Relaxed structures: TiMoAlN

In TiMoAlN, one Mo atom in 8 was replaced by V, Sb or W. All runs used one cell of 32 atoms, in which the atoms and the lattice relaxed.

TiMoAlN (P63mc), relaxed in r2SCAN:
{"group": "P6_3mc", "cell": {"a": 2.962, "c": 13.617}, "sites": [["Al", "2b", "1/3", "2/3", 0.7507], ["Mo", "2b", "1/3", "2/3", 0.4098], ["N", "2a", 0, 0, 0.0024], ["Ti", "2b", "1/3", "2/3", 0.087]]}

TiMoAlN (P63mc), relaxed in PBEsol:
{"group": "P6_3mc", "cell": {"a": 2.964, "c": 13.452}, "sites": [["Al", "2b", "1/3", "2/3", 0.7508], ["Mo", "2b", "1/3", "2/3", 0.4113], ["N", "2a", 0, 0, 0.0021], ["Ti", "2b", "1/3", "2/3", 0.0858]]}

TiMoAlN (P63mc), relaxed in r2SCAN+D3(BJ)-ATM+SOC:
{"group": "P6_3mc", "cell": {"a": 2.951, "c": 13.595}, "sites": [["Al", "2b", "1/3", "2/3", 0.7506], ["Mo", "2b", "1/3", "2/3", 0.4095], ["N", "2a", 0, 0, 0.0024], ["Ti", "2b", "1/3", "2/3", 0.0875]]}

TiMoAlN (P63mc), relaxed in HSE06:
{"group": "P6_3mc", "cell": {"a": 2.958, "c": 13.482}, "sites": [["Al", "2b", "1/3", "2/3", 0.249], ["Mo", "2b", "1/3", "2/3", 0.5893], ["N", "2a", 0, 0, 0.4977], ["Ti", "2b", "1/3", "2/3", 0.9141]]}

TiMoAlN (P63mc), relaxed in HSEsol:
{"group": "P6_3mc", "cell": {"a": 2.941, "c": 13.408}, "sites": [["Al", "2b", "1/3", "2/3", 0.7509], ["Mo", "2b", "1/3", "2/3", 0.4109], ["N", "2a", 0, 0, 0.0024], ["Ti", "2b", "1/3", "2/3", 0.0859]]}

V substituting for Mo in TiMoAlN (P63mc), 1 in 8, relaxed in r2SCAN:
{"group": "P3m1", "cell": {"a": 5.925, "c": 13.542}, "sites": [["Al", "1a", 0, 0, 0.2504], ["Al", "1b", "1/3", "2/3", 0.7512], ["Al", "3d", 0.0025, 0.5013, 0.25], ["Al", "3d", 0.328, 0.164, 0.7525], ["Mo", "1b", "1/3", "2/3", 0.4102], ["Mo", "3d", 0.0007, 0.5003, 0.9098], ["Mo", "3d", 0.3334, 0.1667, 0.4096], ["N", "1c", "2/3", "1/3", 0.0019], ["N", "1c", "2/3", "1/3", 0.5025], ["N", "3d", 0.1619, 0.3238, 0.0006], ["N", "3d", 0.1665, 0.3331, 0.5027], ["Ti", "1a", 0, 0, 0.5879], ["Ti", "1b", "1/3", "2/3", 0.0814], ["Ti", "3d", 0.3332, 0.1666, 0.0862], ["Ti", "3d", 0.5002, 0.0004, 0.5877], ["V", "1a", 0, 0, 0.917]]}

V substituting for Mo in TiMoAlN (P63mc), 1 in 8, relaxed in PBEsol:
{"group": "P3m1", "cell": {"a": 5.925, "c": 13.391}, "sites": [["Al", "1a", 0, 0, 0.2504], ["Al", "1b", "1/3", "2/3", 0.7512], ["Al", "3d", 0.0023, 0.5012, 0.2501], ["Al", "3d", 0.3284, 0.1642, 0.7525], ["Mo", "1b", "1/3", "2/3", 0.4117], ["Mo", "3d", 0.001, 0.5005, 0.9115], ["Mo", "3d", 0.3333, 0.1667, 0.4112], ["N", "1c", "2/3", "1/3", 0.0016], ["N", "1c", "2/3", "1/3", 0.5023], ["N", "3d", 0.1617, 0.3234, 0.0002], ["N", "3d", 0.1666, 0.3332, 0.5025], ["Ti", "1a", 0, 0, 0.5864], ["Ti", "1b", "1/3", "2/3", 0.0805], ["Ti", "3d", 0.3331, 0.1666, 0.0851], ["Ti", "3d", 0.5002, 0.0003, 0.5864], ["V", "1a", 0, 0, 0.9177]]}

V substituting for Mo in TiMoAlN (P63mc), 1 in 8, relaxed in r2SCAN+D3(BJ)-ATM+SOC:
{"group": "P3m1", "cell": {"a": 5.904, "c": 13.521}, "sites": [["Al", "1a", 0, 0, 0.2502], ["Al", "1b", "1/3", "2/3", 0.751], ["Al", "3d", 0.0025, 0.5012, 0.2498], ["Al", "3d", 0.3279, 0.1639, 0.7524], ["Mo", "1b", "1/3", "2/3", 0.4099], ["Mo", "3d", 0.0006, 0.5003, 0.9095], ["Mo", "3d", 0.3334, 0.1667, 0.4093], ["N", "1c", "2/3", "1/3", 0.002], ["N", "1c", "2/3", "1/3", 0.5026], ["N", "3d", 0.162, 0.3241, 0.0006], ["N", "3d", 0.1665, 0.3331, 0.5028], ["Ti", "1a", 0, 0, 0.5882], ["Ti", "1b", "1/3", "2/3", 0.0819], ["Ti", "3d", 0.3331, 0.1665, 0.0866], ["Ti", "3d", 0.5002, 0.0004, 0.5882], ["V", "1a", 0, 0, 0.9166]]}

V substituting for Mo in TiMoAlN (P63mc), 1 in 8, relaxed in HSE06:
{"group": "P3m1", "cell": {"a": 5.924, "c": 13.384}, "sites": [["Al", "1a", 0, 0, 0.2507], ["Al", "1b", "1/3", "2/3", 0.7515], ["Al", "3d", 0.0031, 0.5016, 0.2505], ["Al", "3d", 0.3281, 0.164, 0.753], ["Mo", "1b", "1/3", "2/3", 0.4113], ["Mo", "3d", 0.0007, 0.5004, 0.9109], ["Mo", "3d", 0.3333, 0.1667, 0.4105], ["N", "1c", "2/3", "1/3", 0.0019], ["N", "1c", "2/3", "1/3", 0.5024], ["N", "3d", 0.1611, 0.3221, 0.0004], ["N", "3d", 0.1665, 0.333, 0.5027], ["Ti", "1a", 0, 0, 0.5866], ["Ti", "1b", "1/3", "2/3", 0.0788], ["Ti", "3d", 0.3335, 0.1667, 0.0852], ["Ti", "3d", 0.5003, 0.0005, 0.5866], ["V", "1a", 0, 0, 0.9179]]}

V substituting for Mo in TiMoAlN (P63mc), 1 in 8, relaxed in HSEsol:
{"group": "P3m1", "cell": {"a": 5.888, "c": 13.315}, "sites": [["Al", "1a", 0, 0, 0.2505], ["Al", "1b", "1/3", "2/3", 0.7513], ["Al", "3d", 0.0031, 0.5015, 0.2503], ["Al", "3d", 0.3281, 0.1641, 0.7528], ["Mo", "1b", "1/3", "2/3", 0.4115], ["Mo", "3d", 0.0007, 0.5004, 0.9111], ["Mo", "3d", 0.3333, 0.1667, 0.4107], ["N", "1c", "2/3", "1/3", 0.0019], ["N", "1c", "2/3", "1/3", 0.5025], ["N", "3d", 0.161, 0.3221, 0.0003], ["N", "3d", 0.1665, 0.3331, 0.5027], ["Ti", "1a", 0, 0, 0.5865], ["Ti", "1b", "1/3", "2/3", 0.0789], ["Ti", "3d", 0.3334, 0.1667, 0.0852], ["Ti", "3d", 0.5003, 0.0005, 0.5866], ["V", "1a", 0, 0, 0.918]]}

Sb substituting for Mo in TiMoAlN (P63mc), 1 in 8, relaxed in r2SCAN:
{"group": "P3m1", "cell": {"a": 5.996, "c": 13.747}, "sites": [["Al", "1a", 0, 0, 0.2537], ["Al", "1b", "1/3", "2/3", 0.753], ["Al", "3d", 0.3735, 0.1867, 0.7382], ["Al", "3d", 0.5008, 0.0017, 0.2544], ["Mo", "1b", "1/3", "2/3", 0.4101], ["Mo", "3d", 0.0074, 0.5037, 0.9211], ["Mo", "3d", 0.3324, 0.1662, 0.4113], ["N", "1c", "2/3", "1/3", 0.0076], ["N", "1c", "2/3", "1/3", 0.5009], ["N", "3d", 0.1642, 0.3284, 0.5007], ["N", "3d", 0.1694, 0.3388, 0.0138], ["Sb", "1a", 0, 0, 0.8661], ["Ti", "1a", 0, 0, 0.5914], ["Ti", "1b", "1/3", "2/3", 0.0926], ["Ti", "3d", 0.0034, 0.5017, 0.5801], ["Ti", "3d", 0.3299, 0.1649, 0.0887]]}

Sb substituting for Mo in TiMoAlN (P63mc), 1 in 8, relaxed in PBEsol:
{"group": "P3m1", "cell": {"a": 5.996, "c": 13.574}, "sites": [["Al", "1a", 0, 0, 0.2534], ["Al", "1b", "1/3", "2/3", 0.7536], ["Al", "3d", 0.3715, 0.1858, 0.739], ["Al", "3d", 0.5007, 0.0014, 0.2541], ["Mo", "1b", "1/3", "2/3", 0.4119], ["Mo", "3d", 0.0055, 0.5027, 0.9219], ["Mo", "3d", 0.3327, 0.1664, 0.4128], ["N", "1c", "2/3", "1/3", 0.0067], ["N", "1c", "2/3", "1/3", 0.5007], ["N", "3d", 0.1643, 0.3286, 0.5006], ["N", "3d", 0.169, 0.338, 0.0121], ["Sb", "1a", 0, 0, 0.8705], ["Ti", "1a", 0, 0, 0.589], ["Ti", "1b", "1/3", "2/3", 0.0914], ["Ti", "3d", 0.003, 0.5015, 0.5793], ["Ti", "3d", 0.3303, 0.1651, 0.0877]]}

Sb substituting for Mo in TiMoAlN (P63mc), 1 in 8, relaxed in r2SCAN+D3(BJ)-ATM+SOC:
{"group": "P3m1", "cell": {"a": 5.972, "c": 13.721}, "sites": [["Al", "1a", 0, 0, 0.2534], ["Al", "1b", "1/3", "2/3", 0.7527], ["Al", "3d", 0.3728, 0.1864, 0.7383], ["Al", "3d", 0.5007, 0.0015, 0.2541], ["Mo", "1b", "1/3", "2/3", 0.4099], ["Mo", "3d", 0.007, 0.5035, 0.9205], ["Mo", "3d", 0.3324, 0.1662, 0.4109], ["N", "1c", "2/3", "1/3", 0.0077], ["N", "1c", "2/3", "1/3", 0.5009], ["N", "3d", 0.1642, 0.3285, 0.5008], ["N", "3d", 0.169, 0.3381, 0.0136], ["Sb", "1a", 0, 0, 0.8665], ["Ti", "1a", 0, 0, 0.5918], ["Ti", "1b", "1/3", "2/3", 0.0927], ["Ti", "3d", 0.0033, 0.5017, 0.5807], ["Ti", "3d", 0.3301, 0.165, 0.0891]]}

Sb substituting for Mo in TiMoAlN (P63mc), 1 in 8, relaxed in HSE06:
{"group": "P3m1", "cell": {"a": 6.012, "c": 13.562}, "sites": [["Al", "1a", 0, 0, 0.2541], ["Al", "1b", "1/3", "2/3", 0.7542], ["Al", "3d", 0.0018, 0.5009, 0.2548], ["Al", "3d", 0.3741, 0.1871, 0.7387], ["Mo", "1b", "1/3", "2/3", 0.4124], ["Mo", "3d", 0.0078, 0.5039, 0.9228], ["Mo", "3d", 0.3326, 0.1663, 0.4127], ["N", "1c", "2/3", "1/3", 0.007], ["N", "1c", "2/3", "1/3", 0.5013], ["N", "3d", 0.1636, 0.3271, 0.5008], ["N", "3d", 0.1668, 0.3336, 0.0141], ["Sb", "1a", 0, 0, 0.8676], ["Ti", "1a", 0, 0, 0.5901], ["Ti", "1b", "1/3", "2/3", 0.087], ["Ti", "3d", 0.0035, 0.5018, 0.5782], ["Ti", "3d", 0.3299, 0.165, 0.0866]]}

Sb substituting for Mo in TiMoAlN (P63mc), 1 in 8, relaxed in HSEsol:
{"group": "P3m1", "cell": {"a": 5.97, "c": 13.494}, "sites": [["Al", "1a", 0, 0, 0.2538], ["Al", "1b", "1/3", "2/3", 0.7539], ["Al", "3d", 0.002, 0.501, 0.2544], ["Al", "3d", 0.3725, 0.1862, 0.7388], ["Mo", "1b", "1/3", "2/3", 0.4125], ["Mo", "3d", 0.007, 0.5035, 0.9226], ["Mo", "3d", 0.3327, 0.1663, 0.4127], ["N", "1c", "2/3", "1/3", 0.0071], ["N", "1c", "2/3", "1/3", 0.5013], ["N", "3d", 0.1637, 0.3274, 0.5009], ["N", "3d", 0.1665, 0.3329, 0.0135], ["Sb", "1a", 0, 0, 0.8692], ["Ti", "1a", 0, 0, 0.5898], ["Ti", "1b", "1/3", "2/3", 0.0869], ["Ti", "3d", 0.0034, 0.5017, 0.5786], ["Ti", "3d", 0.3301, 0.165, 0.0869]]}

W substituting for Mo in TiMoAlN (P63mc), 1 in 8, relaxed in r2SCAN:
{"group": "P3m1", "cell": {"a": 5.916, "c": 13.64}, "sites": [["Al", "1a", 0, 0, 0.251], ["Al", "1b", "1/3", "2/3", 0.7502], ["Al", "3d", 0.0014, 0.5007, 0.2508], ["Al", "3d", 0.3338, 0.1669, 0.7505], ["Mo", "1b", "1/3", "2/3", 0.41], ["Mo", "3d", 0.3333, 0.1667, 0.4097], ["Mo", "3d", 0.501, 0.002, 0.9095], ["N", "1c", "2/3", "1/3", 0.0026], ["N", "1c", "2/3", "1/3", 0.5023], ["N", "3d", 0.1645, 0.3289, 0.0022], ["N", "3d", 0.1667, 0.3334, 0.5024], ["Ti", "1a", 0, 0, 0.587], ["Ti", "1b", "1/3", "2/3", 0.0855], ["Ti", "3d", 0.3343, 0.1672, 0.0883], ["Ti", "3d", 0.5001, 0.0002, 0.5872], ["W", "1a", 0, 0, 0.9094]]}

W substituting for Mo in TiMoAlN (P63mc), 1 in 8, relaxed in PBEsol:
{"group": "P3m1", "cell": {"a": 5.922, "c": 13.468}, "sites": [["Al", "1a", 0, 0, 0.2509], ["Al", "1b", "1/3", "2/3", 0.7504], ["Al", "3d", 0.0013, 0.5006, 0.2508], ["Al", "3d", 0.334, 0.167, 0.7505], ["Mo", "1b", "1/3", "2/3", 0.4116], ["Mo", "3d", 0.3333, 0.1667, 0.4112], ["Mo", "3d", 0.5007, 0.0013, 0.9111], ["N", "1c", "2/3", "1/3", 0.0023], ["N", "1c", "2/3", "1/3", 0.5021], ["N", "3d", 0.1647, 0.3295, 0.002], ["N", "3d", 0.1667, 0.3334, 0.5021], ["Ti", "1a", 0, 0, 0.5857], ["Ti", "1b", "1/3", "2/3", 0.0843], ["Ti", "3d", 0.3343, 0.1672, 0.0869], ["Ti", "3d", 0.5001, 0.0002, 0.586], ["W", "1a", 0, 0, 0.9107]]}

W substituting for Mo in TiMoAlN (P63mc), 1 in 8, relaxed in r2SCAN+D3(BJ)-ATM+SOC:
{"group": "P3m1", "cell": {"a": 5.894, "c": 13.621}, "sites": [["Al", "1a", 0, 0, 0.2509], ["Al", "1b", "1/3", "2/3", 0.75], ["Al", "3d", 0.0014, 0.5007, 0.2507], ["Al", "3d", 0.3337, 0.1669, 0.7503], ["Mo", "1b", "1/3", "2/3", 0.4097], ["Mo", "3d", 0.3333, 0.1667, 0.4095], ["Mo", "3d", 0.501, 0.002, 0.9092], ["N", "1c", "2/3", "1/3", 0.0027], ["N", "1c", "2/3", "1/3", 0.5024], ["N", "3d", 0.1645, 0.329, 0.0022], ["N", "3d", 0.1667, 0.3333, 0.5024], ["Ti", "1a", 0, 0, 0.5874], ["Ti", "1b", "1/3", "2/3", 0.0859], ["Ti", "3d", 0.3342, 0.1671, 0.0887], ["Ti", "3d", 0.5001, 0.0001, 0.5876], ["W", "1a", 0, 0, 0.9092]]}

W substituting for Mo in TiMoAlN (P63mc), 1 in 8, relaxed in HSE06:
{"group": "P3m1", "cell": {"a": 5.91, "c": 13.501}, "sites": [["Al", "1a", 0, 0, 0.2512], ["Al", "1b", "1/3", "2/3", 0.7505], ["Al", "3d", 0.0014, 0.5007, 0.2511], ["Al", "3d", 0.3347, 0.1674, 0.7507], ["Mo", "1b", "1/3", "2/3", 0.4109], ["Mo", "3d", 0.3333, 0.1667, 0.4106], ["Mo", "3d", 0.501, 0.0019, 0.9107], ["N", "1c", "2/3", "1/3", 0.0025], ["N", "1c", "2/3", "1/3", 0.5022], ["N", "3d", 0.1642, 0.3284, 0.0023], ["N", "3d", 0.1667, 0.3334, 0.5023], ["Ti", "1a", 0, 0, 0.5858], ["Ti", "1b", "1/3", "2/3", 0.084], ["Ti", "3d", 0.3347, 0.1673, 0.0873], ["Ti", "3d", 0.5002, 0.0003, 0.586], ["W", "1a", 0, 0, 0.9098]]}

W substituting for Mo in TiMoAlN (P63mc), 1 in 8, relaxed in HSEsol:
{"group": "P3m1", "cell": {"a": 5.878, "c": 13.425}, "sites": [["Al", "1a", 0, 0, 0.2511], ["Al", "1b", "1/3", "2/3", 0.7503], ["Al", "3d", 0.0013, 0.5007, 0.2509], ["Al", "3d", 0.3347, 0.1674, 0.7505], ["Mo", "1b", "1/3", "2/3", 0.4111], ["Mo", "3d", 0.3333, 0.1666, 0.4109], ["Mo", "3d", 0.5008, 0.0017, 0.9109], ["N", "1c", "2/3", "1/3", 0.0026], ["N", "1c", "2/3", "1/3", 0.5023], ["N", "3d", 0.1643, 0.3287, 0.0024], ["N", "3d", 0.1667, 0.3334, 0.5023], ["Ti", "1a", 0, 0, 0.5857], ["Ti", "1b", "1/3", "2/3", 0.084], ["Ti", "3d", 0.3346, 0.1673, 0.0871], ["Ti", "3d", 0.5001, 0.0003, 0.5859], ["W", "1a", 0, 0, 0.91]]}
